Crystal record: AuBiNH (R3m)

AuBiNH was built from AgBiNH (R3m; itself made from Sr2NH by substitution) by replacing Ag by Au.

Method
rev-vdW-DF2: plane-wave DFT (VASP), gave the structure

Computing times, on virtual CPUs of a shared server
Method | k-points | One run
rev-vdW-DF2 (VASP) | 9×9×9 | 86 s on 1 CPU
r2SCAN+rVV10 (VASP) | 9×9×9 | 9.8 min on 1 CPU
One run is the wall time to compute the 4-atom cell from scratch, at fixed geometry with those k-points, plus any analysis of its bands, orbitals and charges, which differs between methods.

A machine-learned potential finds that this structure, once disturbed, distorts and gains at least 136 meV per atom. Spin-orbit coupling is left out of the properties listed below, though the crystal holds Bi.

Structure
Trigonal, R3m (No. 160, hexagonal axes), with a = 3.328 Å, c = 19.982 Å
H 3a (0, 0, 0.0455)
N 3a (0, 0, 0.5035)
Au 3a (0, 0, 0.7223)
Bi 3a (0, 0, 0.2287)

Bi has 3 N at 2.25 Å.

Stability
In rev-vdW-DF2 it is unstable against its elements.

Properties
Property | rev-vdW-DF2
Band gap (eV) | 0.04
Formation energy (eV/atom) | 0.649
Volume per atom (Å³) | 15.97

Local-orbital vdW-DF in the program SIESTA disagrees on the volume per atom, giving 17.95 Å³.